Computed properties of Ca3Pd2Au7 (C2/m)

The starting structure is a calculated one from the Alexandria database (agm005620029).

r2SCAN: meta-GGA DFT (our DFT code), gave the structure
HSE06: hybrid DFT (our DFT code), at the r2SCAN geometry
PBEsol: plane-wave DFT (our DFT code), relaxed for itself

Computing times, on virtual CPUs of a shared AMD EPYC server
Method | k-points | One run
r2SCAN (our DFT code) | 7×7×4 | 1.7 min on 2 CPUs
r2SCAN (VASP) | 7×7×4 | not given
PBEsol (our DFT code) | 7×7×4 | 2 min on 1 CPU
MS0 (VASP) | 7×7×4 | not given
r2SCAN+SOC (our DFT code) | 7×7×4 | 2.6 min on 4 CPUs
HSE06 (our DFT code) | 7×7×4 | 2.5 min on 12 CPUs
One run is the wall time to compute the 12-atom cell from scratch, at fixed geometry with those k-points, plus any analysis of its bands, orbitals and charges, which differs between methods.

To within 0.02 Å, the relaxed crystal has the higher symmetry R-3m. In a test of crystals so near a higher symmetry, about one in twenty had stopped over 1 meV per atom short of its minimum. HSE06 tends to make a metal's bands too wide and its moments too large, so a GGA is often nearer to measurement. The density of states is a broadened average over interpolated bands, and can be 20% or more from the value at the Fermi level itself.

The crystal is monoclinic (C2/m). Its primitive cell in POSCAR format:
Ca3Pd2Au7
1.0
2.7615 4.7852 -0.0008
5.5249 -0.0011 -0.0008
-2.7608 -1.594 -9.2016
Ca Pd Au
3 2 7
Direct
0 0 0
0.8604 0.8604 0.5814
0.1396 0.1396 0.4186
0.6672 0.6672 0.0008
0.3328 0.3328 0.9992
0.5 0.5 0.5
0.5845 0.0798 0.2489
0.4155 0.9202 0.7511
0.0798 0.5845 0.2489
0.9202 0.4155 0.7511
0.5845 0.5845 0.2487
0.4155 0.4155 0.7513

Property | Method and value
Formation energy (eV/atom) | r2SCAN gives −0.607, PBEsol gives −0.569
Volume per atom (Å³) | r2SCAN gives 20.28, PBEsol gives 19.77
Bulk modulus (GPa) | PBEsol gives 112
Density of states within 0.4 eV of E_F (states/eV per atom) | r2SCAN gives 0.36, HSE06 gives 0.30, PBEsol gives 0.37
Shear modulus (GPa) | PBEsol gives 39
Debye temperature from elasticity (K) | PBEsol gives 223

It has no band gap in r2SCAN. It has none in HSE06 either.

At 0 K, PBEsol finds no imaginary vibration at the zone centre.